Relaxed structures: Sn4PbS2Se3

Hydrostatic pressure was applied to Sn4PbS2Se3. The atoms and the lattice relaxed at each pressure.

Sn4PbS2Se3 (Imm2), relaxed in HISS (our DFT code):
{"group": "Imm2", "cell": {"a": 4.146, "b": 5.989, "c": 21.916}, "sites": [["Pb", "2a", 0, 0, 0.6964], ["S", "2b", 0, 0.5, 0.3084], ["S", "2b", 0, 0.5, 0.712], ["Se", "2b", 0, 0.5, 0.1047], ["Se", "2b", 0, 0.5, 0.507], ["Se", "2b", 0, 0.5, 0.9053], ["Sn", "2a", 0, 0, 0.0934], ["Sn", "2a", 0, 0, 0.2913], ["Sn", "2a", 0, 0, 0.4927], ["Sn", "2a", 0, 0, 0.8888]]}

Sn4PbS2Se3 (Imm2), relaxed in LDA (CP2K):
{"group": "Imm2", "cell": {"a": 4.125, "b": 5.846, "c": 20.669}, "sites": [["Pb", "2a", 0, 0, 0.7022], ["S", "2b", 0, 0.5, 0.3044], ["S", "2b", 0, 0.5, 0.7025], ["Se", "2b", 0, 0.5, 0.101], ["Se", "2b", 0, 0.5, 0.5026], ["Se", "2b", 0, 0.5, 0.8989], ["Sn", "2a", 0, 0, 0.101], ["Sn", "2a", 0, 0, 0.2944], ["Sn", "2a", 0, 0, 0.4972], ["Sn", "2a", 0, 0, 0.8957]]}

Sn4PbS2Se3 (Imm2), at 1 GPa, relaxed in r2SCAN (our DFT code):
{"group": "Imm2", "cell": {"a": 4.177, "b": 5.946, "c": 21.235}, "sites": [["Pb", "2a", 0, 0, 0.6998], ["S", "2b", 0, 0.5, 0.3067], ["S", "2b", 0, 0.5, 0.7069], ["Se", "2b", 0, 0.5, 0.1017], ["Se", "2b", 0, 0.5, 0.5049], ["Se", "2b", 0, 0.5, 0.9014], ["Sn", "2a", 0, 0, 0.0976], ["Sn", "2a", 0, 0, 0.293], ["Sn", "2a", 0, 0, 0.4951], ["Sn", "2a", 0, 0, 0.8929]]}

Sn4PbS2Se3 (Imm2), at 1 GPa, relaxed in PBEsol (our DFT code):
{"group": "Imm2", "cell": {"a": 4.144, "b": 5.867, "c": 20.724}, "sites": [["Pb", "2a", 0, 0, 0.7044], ["S", "2b", 0, 0.5, 0.3038], ["S", "2b", 0, 0.5, 0.6998], ["Se", "2b", 0, 0.5, 0.0987], ["Se", "2b", 0, 0.5, 0.5012], ["Se", "2b", 0, 0.5, 0.8966], ["Sn", "2a", 0, 0, 0.1031], ["Sn", "2a", 0, 0, 0.2959], ["Sn", "2a", 0, 0, 0.4985], ["Sn", "2a", 0, 0, 0.8981]]}

Sn4PbS2Se3 (Imm2), at 1 GPa, relaxed in HSE06 (our DFT code):
{"group": "Imm2", "cell": {"a": 4.173, "b": 5.943, "c": 21.227}, "sites": [["Pb", "2a", 0, 0, 0.6998], ["S", "2b", 0, 0.5, 0.3066], ["S", "2b", 0, 0.5, 0.7068], ["Se", "2b", 0, 0.5, 0.1019], ["Se", "2b", 0, 0.5, 0.5047], ["Se", "2b", 0, 0.5, 0.9016], ["Sn", "2a", 0, 0, 0.0976], ["Sn", "2a", 0, 0, 0.293], ["Sn", "2a", 0, 0, 0.4951], ["Sn", "2a", 0, 0, 0.893]]}

Sn4PbS2Se3 (Imm2), at 1 GPa, relaxed in HISS (our DFT code):
{"group": "Imm2", "cell": {"a": 4.139, "b": 5.949, "c": 21.549}, "sites": [["Pb", "2a", 0, 0, 0.6974], ["S", "2b", 0, 0.5, 0.3078], ["S", "2b", 0, 0.5, 0.7103], ["Se", "2b", 0, 0.5, 0.1038], ["Se", "2b", 0, 0.5, 0.5063], ["Se", "2b", 0, 0.5, 0.9041], ["Sn", "2a", 0, 0, 0.0949], ["Sn", "2a", 0, 0, 0.2918], ["Sn", "2a", 0, 0, 0.4935], ["Sn", "2a", 0, 0, 0.8902]]}

Sn4PbS2Se3 (Imm2), at 1 GPa, relaxed in LDA (CP2K):
{"group": "Imm2", "cell": {"a": 4.105, "b": 5.813, "c": 20.531}, "sites": [["Pb", "2a", 0, 0, 0.7037], ["S", "2b", 0, 0.5, 0.3032], ["S", "2b", 0, 0.5, 0.7004], ["Se", "2b", 0, 0.5, 0.0998], ["Se", "2b", 0, 0.5, 0.5012], ["Se", "2b", 0, 0.5, 0.8974], ["Sn", "2a", 0, 0, 0.1027], ["Sn", "2a", 0, 0, 0.2957], ["Sn", "2a", 0, 0, 0.4985], ["Sn", "2a", 0, 0, 0.8974]]}

Sn4PbS2Se3 (Imm2), at 2 GPa, relaxed in r2SCAN (our DFT code):
{"group": "Imm2", "cell": {"a": 4.171, "b": 5.905, "c": 20.855}, "sites": [["Pb", "2a", 0, 0, 0.7038], ["S", "2b", 0, 0.5, 0.3039], ["S", "2b", 0, 0.5, 0.7005], ["Se", "2b", 0, 0.5, 0.0989], ["Se", "2b", 0, 0.5, 0.5015], ["Se", "2b", 0, 0.5, 0.897], ["Sn", "2a", 0, 0, 0.1024], ["Sn", "2a", 0, 0, 0.296], ["Sn", "2a", 0, 0, 0.4984], ["Sn", "2a", 0, 0, 0.8976]]}

Sn4PbS2Se3 (Imm2), at 2 GPa, relaxed in PBEsol (our DFT code):
{"group": "Imm2", "cell": {"a": 4.123, "b": 5.836, "c": 20.612}, "sites": [["Pb", "2a", 0, 0, 0.7044], ["S", "2b", 0, 0.5, 0.3039], ["S", "2b", 0, 0.5, 0.6997], ["Se", "2b", 0, 0.5, 0.0986], ["Se", "2b", 0, 0.5, 0.5013], ["Se", "2b", 0, 0.5, 0.8965], ["Sn", "2a", 0, 0, 0.1032], ["Sn", "2a", 0, 0, 0.2958], ["Sn", "2a", 0, 0, 0.4984], ["Sn", "2a", 0, 0, 0.8982]]}

Sn4PbS2Se3 (Imm2), at 2 GPa, relaxed in HSE06 (our DFT code):
{"group": "Imm2", "cell": {"a": 4.16, "b": 5.9, "c": 20.864}, "sites": [["Pb", "2a", 0, 0, 0.7028], ["S", "2b", 0, 0.5, 0.3045], ["S", "2b", 0, 0.5, 0.702], ["Se", "2b", 0, 0.5, 0.0997], ["Se", "2b", 0, 0.5, 0.5024], ["Se", "2b", 0, 0.5, 0.8983], ["Sn", "2a", 0, 0, 0.1014], ["Sn", "2a", 0, 0, 0.295], ["Sn", "2a", 0, 0, 0.4974], ["Sn", "2a", 0, 0, 0.8965]]}

Sn4PbS2Se3 (Imm2), at 2 GPa, relaxed in HISS (our DFT code):
{"group": "Imm2", "cell": {"a": 4.139, "b": 5.896, "c": 21.048}, "sites": [["Pb", "2a", 0, 0, 0.6999], ["S", "2b", 0, 0.5, 0.3063], ["S", "2b", 0, 0.5, 0.7066], ["Se", "2b", 0, 0.5, 0.1017], ["Se", "2b", 0, 0.5, 0.5047], ["Se", "2b", 0, 0.5, 0.9013], ["Sn", "2a", 0, 0, 0.0981], ["Sn", "2a", 0, 0, 0.2932], ["Sn", "2a", 0, 0, 0.4952], ["Sn", "2a", 0, 0, 0.8931]]}

Sn4PbS2Se3 (Imm2), at 2 GPa, relaxed in LDA (CP2K):
{"group": "Imm2", "cell": {"a": 4.085, "b": 5.784, "c": 20.427}, "sites": [["Pb", "2a", 0, 0, 0.7039], ["S", "2b", 0, 0.5, 0.3032], ["S", "2b", 0, 0.5, 0.7], ["Se", "2b", 0, 0.5, 0.0996], ["Se", "2b", 0, 0.5, 0.5011], ["Se", "2b", 0, 0.5, 0.8971], ["Sn", "2a", 0, 0, 0.1029], ["Sn", "2a", 0, 0, 0.2958], ["Sn", "2a", 0, 0, 0.4986], ["Sn", "2a", 0, 0, 0.8977]]}

Sn4PbS2Se3 (Imm2), at 3 GPa, relaxed in r2SCAN (our DFT code):
{"group": "Imm2", "cell": {"a": 4.15, "b": 5.874, "c": 20.746}, "sites": [["Pb", "2a", 0, 0, 0.7042], ["S", "2b", 0, 0.5, 0.3038], ["S", "2b", 0, 0.5, 0.6999], ["Se", "2b", 0, 0.5, 0.0986], ["Se", "2b", 0, 0.5, 0.5012], ["Se", "2b", 0, 0.5, 0.8967], ["Sn", "2a", 0, 0, 0.1028], ["Sn", "2a", 0, 0, 0.2962], ["Sn", "2a", 0, 0, 0.4986], ["Sn", "2a", 0, 0, 0.8981]]}

Sn4PbS2Se3 (Imm2), at 3 GPa, relaxed in PBEsol (our DFT code):
{"group": "Imm2", "cell": {"a": 4.103, "b": 5.808, "c": 20.51}, "sites": [["Pb", "2a", 0, 0, 0.7045], ["S", "2b", 0, 0.5, 0.304], ["S", "2b", 0, 0.5, 0.6996], ["Se", "2b", 0, 0.5, 0.0986], ["Se", "2b", 0, 0.5, 0.5013], ["Se", "2b", 0, 0.5, 0.8964], ["Sn", "2a", 0, 0, 0.1032], ["Sn", "2a", 0, 0, 0.2958], ["Sn", "2a", 0, 0, 0.4983], ["Sn", "2a", 0, 0, 0.8983]]}

Sn4PbS2Se3 (Imm2), at 3 GPa, relaxed in HSE06 (our DFT code):
{"group": "Imm2", "cell": {"a": 4.145, "b": 5.871, "c": 20.744}, "sites": [["Pb", "2a", 0, 0, 0.7042], ["S", "2b", 0, 0.5, 0.3036], ["S", "2b", 0, 0.5, 0.6999], ["Se", "2b", 0, 0.5, 0.0987], ["Se", "2b", 0, 0.5, 0.5012], ["Se", "2b", 0, 0.5, 0.8968], ["Sn", "2a", 0, 0, 0.1029], ["Sn", "2a", 0, 0, 0.2961], ["Sn", "2a", 0, 0, 0.4986], ["Sn", "2a", 0, 0, 0.8981]]}

Sn4PbS2Se3 (Imm2), at 3 GPa, relaxed in HISS (our DFT code):
{"group": "Imm2", "cell": {"a": 4.138, "b": 5.862, "c": 20.723}, "sites": [["Pb", "2a", 0, 0, 0.7039], ["S", "2b", 0, 0.5, 0.3036], ["S", "2b", 0, 0.5, 0.7002], ["Se", "2b", 0, 0.5, 0.0989], ["Se", "2b", 0, 0.5, 0.5013], ["Se", "2b", 0, 0.5, 0.897], ["Sn", "2a", 0, 0, 0.1026], ["Sn", "2a", 0, 0, 0.2961], ["Sn", "2a", 0, 0, 0.4986], ["Sn", "2a", 0, 0, 0.8977]]}

Sn4PbS2Se3 (Imm2), at 3 GPa, relaxed in LDA (CP2K):
{"group": "Imm2", "cell": {"a": 4.067, "b": 5.756, "c": 20.326}, "sites": [["Pb", "2a", 0, 0, 0.7041], ["S", "2b", 0, 0.5, 0.3032], ["S", "2b", 0, 0.5, 0.6998], ["Se", "2b", 0, 0.5, 0.0995], ["Se", "2b", 0, 0.5, 0.5011], ["Se", "2b", 0, 0.5, 0.8969], ["Sn", "2a", 0, 0, 0.1031], ["Sn", "2a", 0, 0, 0.2958], ["Sn", "2a", 0, 0, 0.4987], ["Sn", "2a", 0, 0, 0.8979]]}
